Mg2Hf3ZrIn2 (Fmmm)

This crystal was built from MgZr2In (P4/mmm) by replacing 75% of the Zr by Hf in an ordered pattern.

Method
The geometry is from r2SCAN (our DFT code, 500 eV cutoff) under symmetry constraints. Values from the hybrid HSE06 (our DFT code), PBEsol (our DFT code) and the machine-learned potential PET-OMat-S follow a separate relaxation.

Computing times, on virtual CPUs of a shared AMD EPYC server
Method | k-points | One run
r2SCAN (our DFT code) | 8×8×8 | 2.2 min on 1 CPU
r2SCAN (VASP) | 8×8×8 | not given
PBEsol (our DFT code) | 8×8×8 | 80 s on 1 CPU
r2SCAN+SOC (our DFT code) | 8×8×8 | 1.7 min on 4 CPUs
MS0 (VASP) | 8×8×8 | not given
HSE06 (our DFT code) | 7×7×7 | 47 s on 12 CPUs
PET-OMat-S | n/a | under 1 s on 1 CPU
One run is the wall time to compute the 8-atom cell from scratch, at fixed geometry with those k-points, plus any analysis of its bands, orbitals and charges, which differs between methods.

HSE06 tends to make a metal's bands too wide and its moments too large, so a GGA is often nearer to measurement. The density of states is a broadened average over interpolated bands, and can be 20% or more from the value at the Fermi level itself.

Structure
data_Mg2Hf3ZrIn2
_symmetry_space_group_name_H-M 'Fmmm'
_symmetry_Int_Tables_number 69
_cell_length_a 8.739
_cell_length_b 8.749
_cell_length_c 8.948
_cell_angle_alpha 90
_cell_angle_beta 90
_cell_angle_gamma 90
loop_
_atom_site_label
_atom_site_fract_x
_atom_site_fract_y
_atom_site_fract_z
Mg1 0.25 0 0.25
Hf1 0.25 0.25 0
Hf2 0 0 0.5
Zr1 0 0 0
In1 0 0.25 0.25

Properties
Property | Method and value
Formation energy (eV/atom) | r2SCAN gives −0.139, HSE06 gives −0.107, PBEsol gives −0.120, PET-OMat-S gives −0.085
Volume per atom (Å³) | r2SCAN gives 21.38, HSE06 gives 21.49, PBEsol gives 20.79, PET-OMat-S gives 21.54
Bulk modulus (GPa) | PBEsol gives 92, PET-OMat-S gives 87
Density of states within 0.4 eV of E_F (states/eV per atom) | r2SCAN gives 0.76, HSE06 gives 0.65, PBEsol gives 0.81
Shear modulus (GPa) | PBEsol gives 45, PET-OMat-S gives 44
Debye temperature from elasticity (K) | PBEsol gives 268, PET-OMat-S gives 269

It has no band gap in r2SCAN. It has none in HSE06 either.

Stability
At 0 K, PET-OMat-S finds no imaginary vibration in a supercell of 64 atoms.